Relaxed structures: ZrTiNi2Si4

Biaxial strain was applied to ZrTiNi2Si4 in the (010) plane. Positive strain is tensile. Indices refer to the conventional cell of the ordered crystal (Pm). The atoms and the rest of the lattice relaxed, so that the only stress is the imposed one.

ZrTiNi2Si4 (Pm), +1.5% biaxial strain in the (010) plane, relaxed in LDA (VASP):
{"group": "Pm", "cell": {"a": 5.128, "b": 3.735, "c": 5.606, "beta": 90.34}, "sites": [["Ni", "1a", 0.8564, 0, 0.8481], ["Ni", "1b", 0.3738, 0.5, 0.646], ["Si", "1a", 0.1443, 0, 0.4979], ["Si", "1a", 0.3656, 0, 0.8904], ["Si", "1b", 0.6462, 0.5, 0.0168], ["Si", "1b", 0.843, 0.5, 0.6009], ["Ti", "1a", 0.6344, 0, 0.3401], ["Zr", "1b", 0.1362, 0.5, 0.1598]]}

ZrTiNi2Si4 (Pm), +3% biaxial strain in the (010) plane, relaxed in LDA (VASP):
{"group": "Pm", "cell": {"a": 5.204, "b": 3.692, "c": 5.688, "beta": 90.34}, "sites": [["Ni", "1a", 0.8556, 0, 0.8472], ["Ni", "1b", 0.3786, 0.5, 0.6462], ["Si", "1a", 0.1454, 0, 0.5013], ["Si", "1a", 0.3633, 0, 0.8914], ["Si", "1b", 0.6475, 0.5, 0.0155], ["Si", "1b", 0.8399, 0.5, 0.5992], ["Ti", "1a", 0.6341, 0, 0.3372], ["Zr", "1b", 0.1355, 0.5, 0.162]]}

ZrTiNi2Si4 (Pm), +4.5% biaxial strain in the (010) plane, relaxed in LDA (VASP):
{"group": "Pm", "cell": {"a": 5.279, "b": 3.647, "c": 5.771, "beta": 90.34}, "sites": [["Ni", "1a", 0.8557, 0, 0.8463], ["Ni", "1b", 0.3854, 0.5, 0.6462], ["Si", "1a", 0.1465, 0, 0.5057], ["Si", "1a", 0.3606, 0, 0.8928], ["Si", "1b", 0.6483, 0.5, 0.0136], ["Si", "1b", 0.8372, 0.5, 0.597], ["Ti", "1a", 0.6327, 0, 0.3332], ["Zr", "1b", 0.1336, 0.5, 0.1651]]}

ZrTiNi2Si4 (Pm), +4.5% biaxial strain in the (010) plane, other dimensions held, relaxed in LDA (VASP):
{"group": "Pm", "cell": {"a": 5.279, "b": 3.779, "c": 5.771, "beta": 90.34}, "sites": [["Ni", "1a", 0.8473, 0, 0.844], ["Ni", "1b", 0.3745, 0.5, 0.6487], ["Si", "1a", 0.1478, 0, 0.5004], ["Si", "1a", 0.3645, 0, 0.89], ["Si", "1b", 0.6499, 0.5, 0.0162], ["Si", "1b", 0.8385, 0.5, 0.6008], ["Ti", "1a", 0.6386, 0, 0.3389], ["Zr", "1b", 0.1388, 0.5, 0.161]]}
